Relaxed structures: Pb3S2Se

In Pb3S2Se, every Pb atom was replaced by Mg, Ge or Sn. Each began in the structure of Pb3S2Se, and the atoms and the lattice relaxed within its symmetry.

Pb3S2Se (I4/mmm), relaxed in TPSS (VASP):
{"group": "I4/mmm", "cell": {"a": 4.275, "c": 18.117}, "sites": [["Pb", "2b", 0, 0, 0.5], ["Pb", "4e", 0, 0, 0.17], ["S", "4e", 0, 0, 0.3334], ["Se", "2a", 0, 0, 0]]}

Mg3S2Se (I4/mmm), relaxed in PBEsol (VASP):
{"group": "I4/mmm", "cell": {"a": 3.732, "c": 15.791}, "sites": [["Mg", "2b", 0, 0, 0.5], ["Mg", "4e", 0, 0, 0.1714], ["S", "4e", 0, 0, 0.3328], ["Se", "2a", 0, 0, 0]]}

Mg3S2Se (I4/mmm), relaxed in TPSS (VASP):
{"group": "I4/mmm", "cell": {"a": 3.761, "c": 15.917}, "sites": [["Mg", "2b", 0, 0, 0.5], ["Mg", "4e", 0, 0, 0.1714], ["S", "4e", 0, 0, 0.3326], ["Se", "2a", 0, 0, 0]]}

Ge3S2Se (I4/mmm), unstable to distortion according to a learned potential, relaxed in TPSS (VASP):
{"group": "I4/mmm", "cell": {"a": 3.896, "c": 16.503}, "sites": [["Ge", "2b", 0, 0, 0.5], ["Ge", "4e", 0, 0, 0.1711], ["S", "4e", 0, 0, 0.3325], ["Se", "2a", 0, 0, 0]]}

Sn3S2Se (I4/mmm), unstable to distortion according to a learned potential, relaxed in TPSS (VASP):
{"group": "I4/mmm", "cell": {"a": 4.162, "c": 17.652}, "sites": [["S", "4e", 0, 0, 0.3334], ["Se", "2a", 0, 0, 0], ["Sn", "2b", 0, 0, 0.5], ["Sn", "4e", 0, 0, 0.1706]]}

Sn3S2Se (I4/mmm), held on the lattice of Pb3S2Se, relaxed in TPSS (VASP):
{"group": "I4/mmm", "cell": {"a": 4.275, "c": 18.117}, "sites": [["S", "4e", 0, 0, 0.3318], ["Se", "2a", 0, 0, 0], ["Sn", "2b", 0, 0, 0.5], ["Sn", "4e", 0, 0, 0.1713]]}
